Crystal record: BaLaCuS2Te (Cmcm)

The starting structure is a calculated one from the Open Quantum Materials Database.

Structure relaxed by PBEsol in the program VASP. Also run on that structure: the hybrid HSE06 (VASP) and the hybrid SCAN0 (VASP). Relaxed separately: the machine-learned potential PET-OMAD-S.

Computing times, on virtual CPUs of a shared AMD EPYC server
Method | k-points | One run
PBEsol (VASP) | 7×7×3 | 4 min on 16 CPUs
SCAN0 (VASP) | 4×4×1 | 12 min on 12 CPUs
HSE06 (VASP) | 4×4×1 | 11 min on 12 CPUs
PET-OMAD-S | n/a | under 1 s on 1 CPU
One run is the wall time to compute the 12-atom cell from scratch, at fixed geometry with those k-points, plus any analysis of its bands, orbitals and charges, which differs between methods.

A machine-learned potential finds that this structure, once disturbed, distorts and gains at least 22 meV per atom. Spin-orbit coupling is left out of the properties listed below, though the crystal holds Te. The formation energy's elemental references include the S8 molecule. SCAN0 is a global hybrid on the meta-GGA SCAN. SCAN0 typically makes a semiconductor's gap 0.7 eV too wide.

The crystal is orthorhombic (Cmcm). Its primitive cell in fractional coordinates:
a, b, c = 7.438, 7.438, 11.486 Å; α, β, γ = 90°, 90°, 147.34°
S 0.617 0.383 0.5885
S 0.383 0.617 0.4115
S 0.383 0.617 0.0885
S 0.617 0.383 0.9115
Cu 0.4798 0.5202 0.25
Cu 0.5202 0.4798 0.75
Te 0.0926 0.9074 0.25
Te 0.9074 0.0926 0.75
Ba 0.7822 0.2178 0.25
Ba 0.2178 0.7822 0.75
La 0 0 0
La 0 0 0.5

Property | Method and value
Band gap (eV) | PBEsol gives 0.81, HSE06 gives 1.57, SCAN0 gives 2.39
Formation energy (eV/atom) | PBEsol gives −1.582, PET-OMAD-S gives −1.537
Volume per atom (Å³) | PBEsol gives 28.58, PET-OMAD-S gives 28.78
Harmonic-mean electron mass (m_e) | PBEsol gives 0.751
Harmonic-mean hole mass (m_e) | PBEsol gives 0.51

In PBEsol the gap is indirect; the valence edge is mainly Te p and Cu d; the conduction edge is mainly La d and Cu d.

At 0 K, PET-OMAD-S finds almost no stiffness against one strain.